Relaxed structures: BeS

Biaxial strain was applied to BeS in the (110) plane. Positive strain is tensile. The atoms and the rest of the lattice relaxed, so that the only stress is the imposed one.

BeS (F-43m), -1.5% biaxial strain in the (110) plane, relaxed in r2SCAN (VASP):
{"group": "Imm2", "cell": {"a": 3.394, "b": 3.471, "c": 4.8}, "sites": [["Be", "2a", 0, 0, 0.9988], ["S", "2b", 0, 0.5, 0.7512]]}

BeS (F-43m), -1.5% biaxial strain in the (110) plane, relaxed in PBEsol (Quantum ESPRESSO):
{"group": "Imm2", "cell": {"a": 3.369, "b": 3.447, "c": 4.764}, "sites": [["Be", "2a", 0, 0, 0.9985], ["S", "2b", 0, 0.5, 0.7515]]}

BeS (F-43m), -0.75% biaxial strain in the (110) plane, relaxed in r2SCAN (VASP):
{"group": "Imm2", "cell": {"a": 3.42, "b": 3.458, "c": 4.836}, "sites": [["Be", "2a", 0, 0, 0.0006], ["S", "2b", 0, 0.5, 0.2494]]}

BeS (F-43m), -0.75% biaxial strain in the (110) plane, relaxed in PBEsol (Quantum ESPRESSO):
{"group": "Imm2", "cell": {"a": 3.394, "b": 3.433, "c": 4.8}, "sites": [["Be", "2a", 0, 0, 0.9993], ["S", "2b", 0, 0.5, 0.7507]]}

BeS (F-43m), +0.75% biaxial strain in the (110) plane, relaxed in r2SCAN (VASP):
{"group": "Imm2", "cell": {"a": 3.434, "b": 3.471, "c": 4.909}, "sites": [["Be", "2a", 0, 0, 0.9995], ["S", "2b", 0, 0.5, 0.7505]]}

BeS (F-43m), +0.75% biaxial strain in the (110) plane, relaxed in PBEsol (Quantum ESPRESSO):
{"group": "Imm2", "cell": {"a": 3.408, "b": 3.446, "c": 4.873}, "sites": [["Be", "2a", 0, 0, 0.9994], ["S", "2b", 0, 0.5, 0.7506]]}

BeS (F-43m), +1.5% biaxial strain in the (110) plane, relaxed in r2SCAN (VASP):
{"group": "Imm2", "cell": {"a": 3.423, "b": 3.497, "c": 4.946}, "sites": [["Be", "2a", 0, 0, 0.9991], ["S", "2b", 0, 0.5, 0.7509]]}

BeS (F-43m), +1.5% biaxial strain in the (110) plane, relaxed in PBEsol (Quantum ESPRESSO):
{"group": "Imm2", "cell": {"a": 3.396, "b": 3.471, "c": 4.909}, "sites": [["Be", "2a", 0, 0, 0.9988], ["S", "2b", 0, 0.5, 0.7512]]}

BeS (F-43m), +1.5% biaxial strain in the (110) plane, other dimensions held, relaxed in r2SCAN (VASP):
{"group": "Imm2", "cell": {"a": 3.446, "b": 3.497, "c": 4.946}, "sites": [["Be", "2a", 0, 0, 0.9994], ["S", "2b", 0, 0.5, 0.7506]]}

BeS (F-43m), +1.5% biaxial strain in the (110) plane, other dimensions held, relaxed in PBEsol (Quantum ESPRESSO):
{"group": "Imm2", "cell": {"a": 3.42, "b": 3.471, "c": 4.909}, "sites": [["Be", "2a", 0, 0, 0.9992], ["S", "2b", 0, 0.5, 0.7508]]}
